Relaxed structures: Mg3ZnO4

In Mg3ZnO4, every O atom was replaced by S or Se. Each began in the structure of Mg3ZnO4, and the atoms and the lattice relaxed within its symmetry.

Mg3ZnS4 (Pm-3m), relaxed in PBEsol (VASP):
{"group": "Pm-3m", "cell": {"a": 5.141}, "sites": [["Mg", "3c", 0, 0.5, 0.5], ["S", "1b", 0.5, 0.5, 0.5], ["S", "3d", 0, 0, 0.5], ["Zn", "1a", 0, 0, 0]]}
